Relaxed structures: Mo5B2Si

Biaxial strain was applied to Mo5B2Si in the (001) plane. Positive strain is tensile. The atoms and the rest of the lattice relaxed, so that the only stress is the imposed one.

Mo5B2Si (I4/mcm), -2.4% biaxial strain in the (001) plane, relaxed in r2SCAN:
{"group": "I4/mcm", "cell": {"a": 5.877, "c": 11.359}, "sites": [["B", "8h", 0.1167, 0.3833, 0.5], ["Mo", "4c", 0, 0, 0], ["Mo", "16l", 0.1666, 0.3334, 0.1385], ["Si", "4a", 0, 0, 0.25]]}

Mo5B2Si (I4/mcm), -2.4% biaxial strain in the (001) plane, relaxed in PBEsol:
{"group": "I4/mcm", "cell": {"a": 5.853, "c": 11.297}, "sites": [["B", "8h", 0.1176, 0.3824, 0.5], ["Mo", "4c", 0, 0, 0], ["Mo", "16l", 0.1663, 0.3337, 0.139], ["Si", "4a", 0, 0, 0.25]]}

Mo5B2Si (I4/mcm), -1.2% biaxial strain in the (001) plane, relaxed in r2SCAN:
{"group": "I4/mcm", "cell": {"a": 5.949, "c": 11.224}, "sites": [["B", "8h", 0.118, 0.382, 0.5], ["Mo", "4c", 0, 0, 0], ["Mo", "16l", 0.1661, 0.3339, 0.1387], ["Si", "4a", 0, 0, 0.25]]}

Mo5B2Si (I4/mcm), -1.2% biaxial strain in the (001) plane, relaxed in PBEsol:
{"group": "I4/mcm", "cell": {"a": 5.925, "c": 11.155}, "sites": [["B", "8h", 0.1192, 0.3808, 0.5], ["Mo", "4c", 0, 0, 0], ["Mo", "16l", 0.1655, 0.3345, 0.1391], ["Si", "4a", 0, 0, 0.25]]}

Mo5B2Si (I4/mcm), +1.2% biaxial strain in the (001) plane, relaxed in r2SCAN:
{"group": "I4/mcm", "cell": {"a": 6.094, "c": 10.975}, "sites": [["B", "8h", 0.1221, 0.3779, 0.5], ["Mo", "4c", 0, 0, 0], ["Mo", "16l", 0.164, 0.336, 0.1391], ["Si", "4a", 0, 0, 0.25]]}

Mo5B2Si (I4/mcm), +1.2% biaxial strain in the (001) plane, relaxed in PBEsol:
{"group": "I4/mcm", "cell": {"a": 6.069, "c": 10.898}, "sites": [["B", "8h", 0.1242, 0.3758, 0.5], ["Mo", "4c", 0, 0, 0], ["Mo", "16l", 0.1629, 0.3371, 0.1395], ["Si", "4a", 0, 0, 0.25]]}

Mo5B2Si (I4/mcm), +2.4% biaxial strain in the (001) plane, relaxed in r2SCAN:
{"group": "I4/mcm", "cell": {"a": 6.166, "c": 10.853}, "sites": [["B", "8h", 0.126, 0.374, 0.5], ["Mo", "4c", 0, 0, 0], ["Mo", "16l", 0.1619, 0.3381, 0.1393], ["Si", "4a", 0, 0, 0.25]]}

Mo5B2Si (I4/mcm), +2.4% biaxial strain in the (001) plane, relaxed in PBEsol:
{"group": "I4/mcm", "cell": {"a": 6.141, "c": 10.775}, "sites": [["B", "8h", 0.1282, 0.3718, 0.5], ["Mo", "4c", 0, 0, 0], ["Mo", "16l", 0.1607, 0.3393, 0.1396], ["Si", "4a", 0, 0, 0.25]]}

Mo5B2Si (I4/mcm), +2.4% biaxial strain in the (001) plane, other dimensions held, relaxed in r2SCAN:
{"group": "I4/mcm", "cell": {"a": 6.166, "c": 11.096}, "sites": [["B", "8h", 0.1222, 0.3778, 0.5], ["Mo", "4c", 0, 0, 0], ["Mo", "16l", 0.1641, 0.3359, 0.1383], ["Si", "4a", 0, 0, 0.25]]}

Mo5B2Si (I4/mcm), +2.4% biaxial strain in the (001) plane, other dimensions held, relaxed in PBEsol:
{"group": "I4/mcm", "cell": {"a": 6.141, "c": 11.024}, "sites": [["B", "8h", 0.1246, 0.3754, 0.5], ["Mo", "4c", 0, 0, 0], ["Mo", "16l", 0.1629, 0.3371, 0.1387], ["Si", "4a", 0, 0, 0.25]]}
